MgCdHg2Se4 (P-1)

MgCdHg2Se4 was derived from MgHgTe2 (C2/c) by replacing Te by Se, then replacing 50% of the Mg by Cd in an ordered pattern.

VASP relaxed the cell in PBEsol, with PBE PAW potentials (Mg, Se, Cd, Hg), a 450 eV cutoff, Gaussian smearing of 0.02 eV. That geometry also served for the hybrid HSE06 (VASP). A copy was also relaxed with the machine-learned potential PET-OMat-S.

Computing times, on virtual CPUs of a shared Intel Xeon server
Method | k-points | One run
PBEsol (VASP) | 6×4×6 | 3.2 min on 12 CPUs
r2SCAN (VASP) | 6×4×6 | 6.7 min on 12 CPUs
mTASK (VASP) | 6×4×6 | 4.6 min on 12 CPUs
HSE06 (VASP) | 3×2×3 | 10 min on 16 CPUs
PET-OMat-S | n/a | under 1 s on 1 CPU
One run is the wall time to compute the 16-atom cell from scratch, at fixed geometry with those k-points, plus any analysis of its bands, orbitals and charges, which differs between methods.

Spin-orbit coupling is left out of the properties listed below, though the crystal holds Hg.

data_MgCdHg2Se4
_symmetry_space_group_name_H-M 'P-1'
_symmetry_Int_Tables_number 2
_cell_length_a 4.406
_cell_length_b 7.038
_cell_length_c 13.28
_cell_angle_alpha 95.78
_cell_angle_beta 99.54
_cell_angle_gamma 90.03
loop_
_atom_site_label
_atom_site_fract_x
_atom_site_fract_y
_atom_site_fract_z
Cd1 0.603 0.376 0.2505
Mg1 0.1335 0.8757 0.2497
Se1 0.8212 0.1027 0.3632
Se2 0.3098 0.6156 0.3718
Se3 0.7108 0.6454 0.1355
Se4 0.1866 0.1384 0.1294
Hg1 0 0.5 0
Hg2 0.5 0 0
Hg3 0.2459 0.2468 0.4991

Band gap (eV): PBEsol gives 1.09, HSE06 gives 1.89
Formation energy (eV/atom): PBEsol gives −0.493, PET-OMat-S gives −0.516
Volume per atom (Å³): PBEsol gives 25.25, PET-OMat-S gives 29.05
Bulk modulus (GPa): PET-OMat-S gives 11

In PBEsol the gap is indirect; the valence edge is mainly Se p. The hybrid DD-r2SCANH in the program VASP has no result, as it needs a permittivity, and no sound one was reached.

At 0 K, PET-OMat-S finds no imaginary vibration in a supercell of 64 atoms. Its PBEsol energy of mixing from MgHgSe2 and CdHgSe2 in the C2/c structure is +3 meV/atom.